Computed properties of NbRuGe2 (I-4m2)

NbRuGe2 was derived from NbRuAl2 (I-4m2; itself made from NbAl3 by substitution) by replacing Al by Ge.

We optimised the atoms and lattice with plane-wave PBEsol in our DFT code, keeping the symmetry. For comparison we relaxed it with the machine-learned potential PET-OMat-S.

Computing times, on virtual CPUs of a shared Intel Xeon (Granite Rapids) server
Method | k-points | One run
PBEsol (our DFT code) | 10×10×10 | 53 s on 1 CPU
r2SCAN+rVV10 (VASP) | 10×10×10 | not given
PET-OMat-S | n/a | 1 s on 1 CPU
One run is the wall time to compute the 4-atom cell from scratch, at fixed geometry with those k-points, plus any analysis of its bands, orbitals and charges, which differs between methods.

The cell's proportions changed by 23% as it relaxed. A machine-learned potential finds that this structure, once disturbed, distorts and gains at least 77 meV per atom. The density of states is a broadened average over interpolated bands, and can be 20% or more from the value at the Fermi level itself. The Fermi velocity is from interpolated bands, which at times puts it 10 to 20% too low.

The crystal is tetragonal (I-4m2). Its primitive cell in extended XYZ format, in Å:
4
Lattice="0 -3.7047 0 -3.7047 0 0 1.8524 -1.8524 -4.4251" pbc="T T T"
Ge -1.852 -1.852 0
Ge 0 -1.852 -2.213
Nb 0 0 0
Ru -1.852 -3.705 -2.213

At 0 K, PBEsol finds it unstable, with imaginary vibration at the zone centre (down to 42i cm⁻¹).

Property | PBEsol | PET-OMat-S
Formation energy (eV/atom) | −0.136 | −0.090
Volume per atom (Å³) | 15.18 | 15.85
Density of states at E_F (states/eV per atom) | 0.75 | n/a
Highest phonon at Γ (cm⁻¹) | 280 | 274
Mean Fermi velocity (10⁵ m/s) | 4.0 | n/a

It has no band gap in PBEsol, and the states at the Fermi level are mainly Ru d and Nb d.